Relaxed structures: CsPbInCl6

Biaxial strain was applied to CsPbInCl6 in the (0001) plane. Positive strain is tensile. The atoms and the rest of the lattice relaxed, so that the only stress is the imposed one.

CsPbInCl6 (P312), relaxed in r2SCAN (VASP):
{"group": "P312", "cell": {"a": 7.168, "c": 7.498}, "sites": [["Cl", "6l", 0.2956, 0.018, 0.6989], ["Cs", "1c", "1/3", "2/3", 0], ["In", "1b", 0, 0, 0.5], ["Pb", "1f", "2/3", "1/3", 0.5]]}

CsPbInCl6 (P312), -1.5% biaxial strain in the (0001) plane, relaxed in HSE06 (VASP):
{"group": "P312", "cell": {"a": 7.103, "c": 7.697}, "sites": [["Cl", "6l", 0.2952, 0.0151, 0.6944], ["Cs", "1c", "1/3", "2/3", 0], ["In", "1b", 0, 0, 0.5], ["Pb", "1f", "2/3", "1/3", 0.5]]}

CsPbInCl6 (P312), -1.5% biaxial strain in the (0001) plane, relaxed in PBEsol (Quantum ESPRESSO):
{"group": "P312", "cell": {"a": 7.01, "c": 7.558}, "sites": [["Cl", "6l", 0.2968, 0.0138, 0.6982], ["Cs", "1c", "1/3", "2/3", 0], ["In", "1b", 0, 0, 0.5], ["Pb", "1f", "2/3", "1/3", 0.5]]}

CsPbInCl6 (P312), -1.5% biaxial strain in the (0001) plane, relaxed in r2SCAN (VASP):
{"group": "P312", "cell": {"a": 7.06, "c": 7.691}, "sites": [["Cl", "6l", 0.2956, 0.0119, 0.6951], ["Cs", "1c", "1/3", "2/3", 0], ["In", "1b", 0, 0, 0.5], ["Pb", "1f", "2/3", "1/3", 0.5]]}

CsPbInCl6 (P312), -0.75% biaxial strain in the (0001) plane, relaxed in HSE06 (VASP):
{"group": "P312", "cell": {"a": 7.158, "c": 7.611}, "sites": [["Cl", "6l", 0.2952, 0.0178, 0.6958], ["Cs", "1c", "1/3", "2/3", 0], ["In", "1b", 0, 0, 0.5], ["Pb", "1f", "2/3", "1/3", 0.5]]}

CsPbInCl6 (P312), -0.75% biaxial strain in the (0001) plane, relaxed in PBEsol (Quantum ESPRESSO):
{"group": "P312", "cell": {"a": 7.063, "c": 7.47}, "sites": [["Cl", "6l", 0.2968, 0.0167, 0.6998], ["Cs", "1c", "1/3", "2/3", 0], ["In", "1b", 0, 0, 0.5], ["Pb", "1f", "2/3", "1/3", 0.5]]}

CsPbInCl6 (P312), -0.75% biaxial strain in the (0001) plane, relaxed in r2SCAN (VASP):
{"group": "P312", "cell": {"a": 7.114, "c": 7.598}, "sites": [["Cl", "6l", 0.2956, 0.0149, 0.6969], ["Cs", "1c", "1/3", "2/3", 0], ["In", "1b", 0, 0, 0.5], ["Pb", "1f", "2/3", "1/3", 0.5]]}

CsPbInCl6 (P312), +0.75% biaxial strain in the (0001) plane, relaxed in HSE06 (VASP):
{"group": "P312", "cell": {"a": 7.266, "c": 7.448}, "sites": [["Cl", "6l", 0.295, 0.0224, 0.6983], ["Cs", "1c", "1/3", "2/3", 0], ["In", "1b", 0, 0, 0.5], ["Pb", "1f", "2/3", "1/3", 0.5]]}

CsPbInCl6 (P312), +0.75% biaxial strain in the (0001) plane, relaxed in PBEsol (Quantum ESPRESSO):
{"group": "P312", "cell": {"a": 7.17, "c": 7.292}, "sites": [["Cl", "6l", 0.2968, 0.0222, 0.703], ["Cs", "1c", "1/3", "2/3", 0], ["In", "1b", 0, 0, 0.5], ["Pb", "1f", "2/3", "1/3", 0.5]]}

CsPbInCl6 (P312), +0.75% biaxial strain in the (0001) plane, relaxed in r2SCAN (VASP):
{"group": "P312", "cell": {"a": 7.221, "c": 7.404}, "sites": [["Cl", "6l", 0.2955, 0.0208, 0.7007], ["Cs", "1c", "1/3", "2/3", 0], ["In", "1b", 0, 0, 0.5], ["Pb", "1f", "2/3", "1/3", 0.5]]}

CsPbInCl6 (P312), +1.5% biaxial strain in the (0001) plane, relaxed in HSE06 (VASP):
{"group": "P312", "cell": {"a": 7.32, "c": 7.364}, "sites": [["Cl", "6l", 0.295, 0.0246, 0.6997], ["Cs", "1c", "1/3", "2/3", 0], ["In", "1b", 0, 0, 0.5], ["Pb", "1f", "2/3", "1/3", 0.5]]}

CsPbInCl6 (P312), +1.5% biaxial strain in the (0001) plane, relaxed in PBEsol (Quantum ESPRESSO):
{"group": "P312", "cell": {"a": 7.223, "c": 7.202}, "sites": [["Cl", "6l", 0.2968, 0.0246, 0.7047], ["Cs", "1c", "1/3", "2/3", 0], ["In", "1b", 0, 0, 0.5], ["Pb", "1f", "2/3", "1/3", 0.5]]}

CsPbInCl6 (P312), +1.5% biaxial strain in the (0001) plane, relaxed in r2SCAN (VASP):
{"group": "P312", "cell": {"a": 7.275, "c": 7.31}, "sites": [["Cl", "6l", 0.2955, 0.0232, 0.7025], ["Cs", "1c", "1/3", "2/3", 0], ["In", "1b", 0, 0, 0.5], ["Pb", "1f", "2/3", "1/3", 0.5]]}

CsPbInCl6 (P312), +1.5% biaxial strain in the (0001) plane, other dimensions held, relaxed in HSE06 (VASP):
{"group": "P312", "cell": {"a": 7.32, "c": 7.531}, "sites": [["Cl", "6l", 0.2948, 0.0235, 0.6954], ["Cs", "1c", "1/3", "2/3", 0], ["In", "1b", 0, 0, 0.5], ["Pb", "1f", "2/3", "1/3", 0.5]]}

CsPbInCl6 (P312), +1.5% biaxial strain in the (0001) plane, other dimensions held, relaxed in PBEsol (Quantum ESPRESSO):
{"group": "P312", "cell": {"a": 7.223, "c": 7.38}, "sites": [["Cl", "6l", 0.2965, 0.0228, 0.6997], ["Cs", "1c", "1/3", "2/3", 0], ["In", "1b", 0, 0, 0.5], ["Pb", "1f", "2/3", "1/3", 0.5]]}

CsPbInCl6 (P312), +1.5% biaxial strain in the (0001) plane, other dimensions held, relaxed in r2SCAN (VASP):
{"group": "P312", "cell": {"a": 7.275, "c": 7.5}, "sites": [["Cl", "6l", 0.2952, 0.0211, 0.6971], ["Cs", "1c", "1/3", "2/3", 0], ["In", "1b", 0, 0, 0.5], ["Pb", "1f", "2/3", "1/3", 0.5]]}
